Relaxed structures from a DFT study of O on P's site in BP (F-43m)

They can include metastable forms, forms that only their symmetry keeps from distorting, and reference structures, such as a clean host or a free molecule. Many lattices were held, and may come from another functional.

A supercell with the defect (32 B, 1 O and 31 P atoms, charge +1), relaxed in r2SCAN:
64
Lattice="0 9.0641 0 -9.0641 0 0 0 0 9.0641" pbc="T T T"
B -4.529 0 0
B -2.263 2.26 0.007
B -4.541 4.523 0.002
B 0 4.535 0
B -6.804 6.801 0.007
B -6.869 2.195 0.184
P -3.398 1.137 1.137
P -1.073 3.355 1.119
P -7.928 5.666 1.137
P -3.406 5.658 1.137
P -1.156 7.908 1.145
P -5.709 7.991 1.119
P -5.662 3.402 1.168
O -7.734 1.331 1.331
B -6.869 0.183 2.195
B -8.88 2.195 2.195
B -2.263 0.007 2.26
B -4.511 2.282 2.282
B -2.235 4.512 2.27
B -6.783 4.554 2.282
B -9.057 6.801 2.26
B -4.552 6.829 2.27
P -1.073 1.119 3.355
P -5.662 1.168 3.402
P -7.896 3.402 3.402
P -3.379 3.407 3.407
P -5.658 5.685 3.407
P -1.124 5.664 3.397
P -3.4 7.94 3.397
P -7.945 7.991 3.355
B -4.541 0.002 4.523
B 0 0 4.535
B -2.235 2.27 4.512
B -9.062 4.523 4.523
B -4.526 4.538 4.538
B -6.794 6.829 4.512
B -2.271 6.794 4.521
B -6.783 2.282 4.554
P -1.139 7.925 5.65
P -7.928 1.137 5.666
P -3.406 1.137 5.658
P -5.658 3.407 5.685
P -1.124 3.397 5.664
P -7.927 5.658 5.658
P -3.398 5.666 5.666
P -5.667 7.94 5.664
B -6.804 0.007 6.801
B -9.057 2.26 6.801
B -4.552 2.27 6.829
B -6.794 4.512 6.829
B -2.271 4.521 6.794
B -4.543 6.794 6.794
B -0.026 6.774 6.774
B -2.29 9.038 6.774
P -1.156 1.145 7.908
P -3.4 3.397 7.94
P -1.139 5.65 7.925
P -5.667 5.664 7.94
P -7.919 7.908 7.908
P -3.414 7.925 7.925
P -5.709 1.119 7.991
P -7.945 3.355 7.991
B -0.208 8.856 8.856
B -2.29 6.774 9.038

A supercell with the defect (108 B, 1 O and 107 P atoms, charge +1), relaxed in r2SCAN:
216
Lattice="0 13.5962 0 -13.5962 0 0 0 0 13.5962" pbc="T T T"
B -9.061 0.002 0.001
B -6.798 2.267 0.003
B -2.263 2.256 0.003
B -13.595 4.535 0.001
B -9.07 4.527 0.006
B -4.527 4.528 0.002
B -11.329 6.798 0.003
B -6.801 6.795 0.001
B -2.264 6.794 -0.001
B -9.068 9.069 0.002
B -11.34 11.333 0.003
B -6.803 11.333 -0.001
B -11.403 2.193 0.185
P -7.93 1.138 1.138
P -3.401 1.13 1.131
P -1.069 3.349 1.117
P -5.663 3.399 1.135
P -3.38 5.646 1.132
P -12.458 5.666 1.138
P -7.933 5.663 1.14
P -10.197 7.934 1.135
P -5.669 7.928 1.134
P -1.133 7.928 1.133
P -12.466 10.195 1.131
P -7.95 10.217 1.132
P -3.409 10.187 1.135
P -1.157 12.439 1.142
P -10.248 12.528 1.117
P -5.669 12.463 1.133
P -10.195 3.402 1.167
O -12.263 1.333 1.334
B -11.404 0.187 2.192
B -13.409 2.192 2.192
B -6.798 0.003 2.266
B -2.264 0.003 2.257
B -9.045 2.282 2.281
B -4.528 2.266 2.265
B -6.791 4.536 2.269
B -2.229 4.498 2.266
B -11.315 4.551 2.281
B -13.593 6.798 2.266
B -9.06 6.806 2.269
B -4.521 6.791 2.266
B -11.331 9.068 2.265
B -6.805 9.075 2.266
B -2.264 9.064 2.264
B -13.593 11.332 2.257
B -4.533 11.332 2.264
B -9.098 11.367 2.266
P -1.069 1.117 3.35
P -12.479 12.527 3.35
P -5.663 1.134 3.399
P -10.194 1.167 3.402
P -12.429 3.402 3.402
P -7.917 3.409 3.41
P -3.385 3.393 3.393
P -10.187 5.679 3.41
P -5.658 5.666 3.4
P -1.124 5.658 3.397
P -12.462 7.934 3.399
P -7.93 7.939 3.4
P -3.396 7.929 3.399
P -10.203 10.211 3.393
P -5.667 10.2 3.399
P -1.133 10.2 3.397
P -7.939 12.472 3.397
P -3.396 12.463 3.397
B -9.07 0.006 4.526
B -4.528 0.002 4.527
B 0.001 0.001 4.535
B -6.791 2.27 4.536
B -2.229 2.267 4.498
B -13.59 4.526 4.526
B -9.056 4.54 4.539
B -4.522 4.53 4.529
B -11.326 6.806 4.536
B -6.794 6.802 4.532
B -2.261 6.794 4.527
B -13.594 9.069 4.527
B -9.066 9.074 4.529
B -4.532 9.064 4.529
B -6.803 11.335 4.527
B -2.265 11.332 4.53
B -11.329 11.367 4.498
B -11.314 2.282 4.551
P -3.38 1.131 5.647
P -12.465 10.217 5.647
P -12.458 1.138 5.666
P -7.933 1.14 5.664
P -10.187 3.409 5.679
P -5.658 3.4 5.666
P -1.124 3.396 5.658
P -12.457 5.664 5.664
P -7.926 5.67 5.67
P -3.395 5.664 5.664
P -10.196 7.939 5.666
P -5.664 7.932 5.665
P -1.131 7.929 5.661
P -7.933 10.201 5.664
P -3.4 10.196 5.662
P -10.2 12.472 5.658
P -5.667 12.466 5.661
P -1.133 12.463 5.664
B -11.33 0.004 6.798
B -6.801 0.001 6.795
B -2.264 -0.001 6.793
B -13.593 2.267 6.798
B -9.06 2.27 6.805
B -4.521 2.266 6.79
B -11.326 4.536 6.805
B -6.794 4.533 6.801
B -2.261 4.528 6.793
B -13.595 6.795 6.795
B -9.064 6.802 6.801
B -4.531 6.797 6.796
B -11.33 9.075 6.79
B -6.8 9.065 6.796
B -2.267 9.06 6.792
B -9.068 11.335 6.793
B -4.536 11.329 6.792
B -0.001 11.332 6.793
P -10.197 1.135 7.934
P -5.668 1.134 7.928
P -1.133 1.133 7.928
P -12.461 3.399 7.934
P -7.93 3.4 7.939
P -3.396 3.398 7.93
P -10.196 5.666 7.939
P -5.664 5.665 7.933
P -1.13 5.66 7.93
P -12.462 7.928 7.928
P -7.931 7.932 7.933
P -3.399 7.928 7.929
P -10.198 10.2 7.93
P -5.668 10.197 7.929
P -1.134 10.192 7.923
P -12.464 12.463 7.928
P -7.936 12.466 7.93
P -3.404 12.462 7.923
B -9.068 0.002 9.068
B -11.33 2.266 9.068
B -6.805 2.266 9.074
B -2.264 2.264 9.063
B -13.594 4.528 9.068
B -9.066 4.53 9.074
B -4.532 4.529 9.064
B -11.33 6.791 9.075
B -6.799 6.797 9.065
B -2.267 6.792 9.06
B -9.067 9.064 9.064
B -4.536 9.06 9.06
B -0.005 9.058 9.057
B -11.332 11.332 9.063
B -6.804 11.329 9.06
B -2.274 11.322 9.05
B -4.539 13.591 9.057
B -0.001 13.595 9.06
P -12.466 1.13 10.195
P -7.949 1.132 10.217
P -3.409 1.134 10.188
P -10.203 3.393 10.211
P -5.667 3.398 10.201
P -1.132 3.397 10.2
P -12.465 5.647 10.217
P -7.932 5.664 10.202
P -3.4 5.661 10.197
P -10.198 7.929 10.201
P -5.668 7.928 10.197
P -1.134 7.922 10.193
P -12.462 10.187 10.188
P -7.935 10.196 10.197
P -3.404 10.192 10.193
P -10.2 12.464 10.2
P -5.674 12.462 10.193
P -1.142 12.454 10.179
B -11.339 0.004 11.332
B -6.803 0 11.332
B -13.592 2.257 11.332
B -4.532 2.264 11.332
B -6.802 4.529 11.334
B -2.264 4.53 11.332
B -9.068 6.794 11.334
B -4.535 6.793 11.329
B 0 6.794 11.332
B -11.332 9.064 11.332
B -6.804 9.061 11.329
B -2.274 9.051 11.322
B -9.066 11.332 11.332
B -4.546 11.323 11.322
B -0.028 11.305 11.305
B -2.291 13.568 11.305
B -9.097 2.267 11.366
B -11.329 4.5 11.366
P -1.157 1.141 12.439
P -12.456 12.439 12.439
P -10.247 1.117 12.528
P -5.668 1.133 12.463
P -12.479 3.349 12.528
P -7.938 3.397 12.473
P -3.396 3.396 12.464
P -10.199 5.658 12.473
P -5.666 5.661 12.466
P -1.132 5.663 12.464
P -12.464 7.928 12.463
P -7.936 7.93 12.466
P -3.404 7.922 12.463
P -10.2 10.2 12.464
P -5.674 10.192 12.463
P -1.142 10.179 12.455
P -7.933 12.464 12.464
P -3.417 12.454 12.455
B -0.212 13.384 13.385
B -4.539 9.057 13.591
B -0.002 9.06 13.594
B -2.292 11.305 13.568
B -4.536 13.595 13.594

A supercell with the defect (32 B, 1 O and 31 P atoms, charge +1), relaxed in HSE06 with r2SCAN's correction to the forces for the k-mesh:
64
Lattice="0 9.0329 0 -9.0329 0 0 0 0 9.0329" pbc="T T T"
B -2.256 2.252 0.005
B -4.527 4.506 0
B -6.781 6.777 0.005
B -6.854 2.179 0.192
P -3.39 1.13 1.132
P -1.07 3.339 1.116
P -7.903 5.643 1.132
P -3.399 5.634 1.133
P -1.16 7.873 1.144
P -5.694 7.963 1.116
P -5.646 3.387 1.164
O -7.706 1.327 1.33
B -2.256 0.008 2.25
B -6.853 0.194 2.177
B -8.839 2.18 2.177
B -9.025 6.777 2.25
B -4.494 2.274 2.271
B -6.759 4.539 2.271
B -2.226 4.496 2.258
B -4.537 6.807 2.258
P -1.07 1.114 3.342
P -7.919 7.963 3.342
P -5.646 1.162 3.39
P -7.871 3.387 3.39
P -3.369 3.392 3.395
P -1.123 5.642 3.385
P -5.641 5.664 3.395
P -3.392 7.91 3.385
B -4.527 0.002 4.504
B 0 0 4.516
B -6.759 2.274 4.536
B -2.226 2.261 4.493
B -9.031 4.506 4.504
B -4.511 4.522 4.519
B -6.772 6.807 4.493
B -2.263 6.77 4.503
P -7.903 1.13 5.646
P -3.399 1.131 5.637
P -1.123 3.382 5.644
P -7.902 5.634 5.637
P -3.389 5.644 5.647
P -5.651 7.91 5.644
P -1.138 7.895 5.629
P -5.641 3.392 5.667
B -0.026 6.75 6.747
B -2.283 9.007 6.747
B -6.781 0.008 6.774
B -9.025 2.252 6.774
B -4.538 2.26 6.804
B -6.773 4.495 6.804
B -2.263 4.505 6.767
B -4.528 6.77 6.767
P -1.16 1.141 7.876
P -3.392 3.382 7.913
P -5.651 5.641 7.913
P -1.138 5.627 7.898
P -7.892 7.873 7.876
P -3.406 7.895 7.898
P -5.694 1.113 7.966
P -7.92 3.339 7.966
B -0.215 8.818 8.815
B -4.514 0 9.03
B 0 4.519 9.03
B -2.283 6.75 9.004

A supercell with the defect (32 B, 1 O and 31 P atoms, charge +1), relaxed in PBEsol with r2SCAN's correction to the forces for the k-mesh:
64
Lattice="0 9.0421 0 -9.0421 0 0 0 0 9.0421" pbc="T T T"
B -2.259 2.255 0.004
B -4.531 4.511 -0.001
B -6.787 6.783 0.004
B -6.864 2.178 0.191
P -3.394 1.131 1.134
P -1.072 3.341 1.117
P -7.912 5.648 1.134
P -3.402 5.641 1.136
P -1.156 7.886 1.145
P -5.701 7.97 1.117
P -5.653 3.389 1.164
O -7.721 1.321 1.324
B -6.863 0.192 2.175
B -8.85 2.179 2.175
B -2.259 0.007 2.252
B -4.5 2.276 2.273
B -6.767 4.543 2.273
B -2.228 4.499 2.26
B -9.036 6.783 2.252
B -4.543 6.814 2.26
P -1.072 1.115 3.344
P -7.927 7.97 3.344
P -5.653 1.161 3.392
P -7.882 3.389 3.392
P -3.373 3.396 3.398
P -1.124 5.647 3.388
P -5.646 5.669 3.398
P -3.395 7.918 3.388
B -4.531 0.002 4.509
B 0 0 4.521
B -6.767 2.276 4.54
B -2.228 2.263 4.497
B -9.041 4.511 4.509
B -4.516 4.527 4.524
B -6.78 6.814 4.497
B -2.266 6.777 4.506
P -3.401 1.133 5.643
P -1.124 3.385 5.65
P -7.909 5.641 5.643
P -5.657 7.918 5.65
P -1.138 7.904 5.636
P -7.911 1.131 5.651
P -5.647 3.396 5.671
P -3.392 5.65 5.653
B -6.787 0.007 6.781
B -9.035 2.255 6.781
B -4.543 2.263 6.811
B -6.779 4.5 6.811
B -2.265 4.509 6.774
B -4.533 6.777 6.774
B -0.027 6.758 6.755
B -2.284 9.016 6.755
P -1.156 1.142 7.889
P -3.395 3.386 7.921
P -5.656 5.647 7.921
P -1.138 5.634 7.906
P -7.901 7.886 7.889
P -3.409 7.904 7.906
P -5.701 1.115 7.974
P -7.927 3.341 7.974
B -0.201 8.841 8.839
B -4.519 0 9.04
B 0 4.524 9.04
B -2.285 6.757 9.012
